Relaxed structures: WMoSe4

In WMoSe4, a fraction x of the Se atoms was replaced by Te. Every composition used one cell of 12 atoms with 8 of these sites, and the atoms and the lattice relaxed.

WMoTeSe3 (Pm), relaxed in rVV10 (our DFT code):
{"group": "Pm", "cell": {"a": 5.907, "b": 3.417, "c": 13.505, "beta": 90.03}, "sites": [["Mo", "1a", 0.5814, 0, 0.4971], ["Mo", "1b", 0.0905, 0.5, 0.4954], ["Se", "1a", 0.2479, 0, 0.8755], ["Se", "1a", 0.9163, 0, 0.3747], ["Se", "1b", 0.4187, 0.5, 0.6206], ["Se", "1b", 0.4224, 0.5, 0.3722], ["Se", "1b", 0.7479, 0.5, 0.8725], ["Se", "1b", 0.7487, 0.5, 0.1219], ["Te", "1a", 0.2473, 0, 0.1388], ["Te", "1a", 0.9201, 0, 0.6365], ["W", "1a", 0.9103, 0, 0.9973], ["W", "1b", 0.4189, 0.5, 0.9976]]}

WMoTeSe3 (Pm), relaxed in rev-vdW-DF2 (CP2K):
{"group": "Pm", "cell": {"a": 5.853, "b": 3.389, "c": 13.567, "beta": 90.02}, "sites": [["Mo", "1a", 0.5808, 0, 0.4967], ["Mo", "1b", 0.0903, 0.5, 0.4951], ["Se", "1a", 0.2484, 0, 0.877], ["Se", "1a", 0.9164, 0, 0.3756], ["Se", "1b", 0.4183, 0.5, 0.619], ["Se", "1b", 0.4219, 0.5, 0.3731], ["Se", "1b", 0.7483, 0.5, 0.8739], ["Se", "1b", 0.7489, 0.5, 0.1205], ["Te", "1a", 0.2477, 0, 0.1383], ["Te", "1a", 0.9196, 0, 0.6357], ["W", "1a", 0.9104, 0, 0.9974], ["W", "1b", 0.4195, 0.5, 0.9976]]}

W2Mo2Te5Se3 (Pm), relaxed in r2SCAN+rVV10 (our DFT code):
{"group": "Pm", "cell": {"a": 5.963, "b": 3.452, "c": 13.969, "beta": 91.16}, "sites": [["Mo", "1a", 0.5672, 0, 0.4972], ["Mo", "1b", 0.068, 0.5, 0.4977], ["Se", "1a", 0.2719, 0, 0.1205], ["Se", "1a", 0.8957, 0, 0.3846], ["Se", "1b", 0.4061, 0.5, 0.6107], ["Te", "1a", 0.2626, 0, 0.8713], ["Te", "1a", 0.9071, 0, 0.6301], ["Te", "1b", 0.3939, 0.5, 0.3641], ["Te", "1b", 0.7586, 0.5, 0.8762], ["Te", "1b", 0.773, 0.5, 0.1364], ["W", "1a", 0.9396, 0, 0.0053], ["W", "1b", 0.4269, 0.5, 0.0058]]}

W2Mo2Te5Se3 (Pm), relaxed in rVV10 (our DFT code):
{"group": "Pm", "cell": {"a": 6.058, "b": 3.51, "c": 13.962, "beta": 91.15}, "sites": [["Mo", "1a", 0.5683, 0, 0.4971], ["Mo", "1b", 0.0691, 0.5, 0.4976], ["Se", "1a", 0.2706, 0, 0.1228], ["Se", "1a", 0.8969, 0, 0.3825], ["Se", "1b", 0.4072, 0.5, 0.6127], ["Te", "1a", 0.2618, 0, 0.8689], ["Te", "1a", 0.9082, 0, 0.6322], ["Te", "1b", 0.3949, 0.5, 0.3618], ["Te", "1b", 0.7573, 0.5, 0.8741], ["Te", "1b", 0.7721, 0.5, 0.1389], ["W", "1a", 0.9387, 0, 0.0054], ["W", "1b", 0.4255, 0.5, 0.006]]}

W2Mo2Te5Se3 (Pm), relaxed in rev-vdW-DF2 (CP2K):
{"group": "Pm", "cell": {"a": 6.017, "b": 3.49, "c": 14.032, "beta": 91.34}, "sites": [["Mo", "1a", 0.5638, 0, 0.4972], ["Mo", "1b", 0.0649, 0.5, 0.4976], ["Se", "1a", 0.2761, 0, 0.1213], ["Se", "1a", 0.8917, 0, 0.3841], ["Se", "1b", 0.4039, 0.5, 0.6112], ["Te", "1a", 0.2647, 0, 0.8696], ["Te", "1a", 0.905, 0, 0.6314], ["Te", "1b", 0.3898, 0.5, 0.3625], ["Te", "1b", 0.7608, 0.5, 0.8753], ["Te", "1b", 0.7773, 0.5, 0.1382], ["W", "1a", 0.9436, 0, 0.0056], ["W", "1b", 0.4291, 0.5, 0.0061]]}

W2Mo2Te7Se (Pm), relaxed in r2SCAN+rVV10 (our DFT code):
{"group": "Pm", "cell": {"a": 6.084, "b": 3.513, "c": 14.158, "beta": 90.0}, "sites": [["Mo", "1a", 0.5773, 0, 0.5053], ["Mo", "1b", 0.0903, 0.5, 0.5052], ["Se", "1b", 0.4175, 0.5, 0.6172], ["Te", "1a", 0.2498, 0, 0.1257], ["Te", "1a", 0.2513, 0, 0.8696], ["Te", "1a", 0.916, 0, 0.3795], ["Te", "1a", 0.9164, 0, 0.6317], ["Te", "1b", 0.4183, 0.5, 0.3751], ["Te", "1b", 0.7491, 0.5, 0.8701], ["Te", "1b", 0.7507, 0.5, 0.1252], ["W", "1a", 0.9176, 0, 0.9974], ["W", "1b", 0.4162, 0.5, 0.998]]}

W2Mo2Te7Se (Pm), relaxed in rVV10 (our DFT code):
{"group": "Pm", "cell": {"a": 6.184, "b": 3.572, "c": 14.145, "beta": 90.01}, "sites": [["Mo", "1a", 0.5766, 0, 0.4946], ["Mo", "1b", 0.09, 0.5, 0.4948], ["Se", "1b", 0.4168, 0.5, 0.3806], ["Te", "1a", 0.2502, 0, 0.872], ["Te", "1a", 0.2521, 0, 0.1329], ["Te", "1a", 0.9155, 0, 0.6226], ["Te", "1a", 0.916, 0, 0.3662], ["Te", "1b", 0.4179, 0.5, 0.6271], ["Te", "1b", 0.7495, 0.5, 0.1321], ["Te", "1b", 0.7512, 0.5, 0.8725], ["W", "1a", 0.9183, 0, 0.0027], ["W", "1b", 0.4165, 0.5, 0.002]]}

W2Mo2Te7Se (Pm), relaxed in rev-vdW-DF2 (CP2K):
{"group": "Pm", "cell": {"a": 6.156, "b": 3.556, "c": 14.217, "beta": 90.0}, "sites": [["Mo", "1a", 0.5771, 0, 0.4945], ["Mo", "1b", 0.0916, 0.5, 0.4946], ["Se", "1b", 0.4178, 0.5, 0.3821], ["Te", "1a", 0.2493, 0, 0.8731], ["Te", "1a", 0.251, 0, 0.1319], ["Te", "1a", 0.9167, 0, 0.6214], ["Te", "1a", 0.917, 0, 0.367], ["Te", "1b", 0.4187, 0.5, 0.6261], ["Te", "1b", 0.7485, 0.5, 0.1311], ["Te", "1b", 0.7502, 0.5, 0.8736], ["W", "1a", 0.9174, 0, 0.0027], ["W", "1b", 0.4154, 0.5, 0.0021]]}

WMoTe4 (started in P-6m2), relaxed in rev-vdW-DF2 (CP2K):
{"group": "Amm2", "cell": {"a": 14.322, "b": 3.589, "c": 6.217}, "sites": [["Mo", "2b", 0.5, 0, 0.5835], ["Te", "4c", 0.1272, 0, 0.2505], ["Te", "4c", 0.3732, 0, 0.9168], ["W", "2a", 0, 0, 0.9172]]}
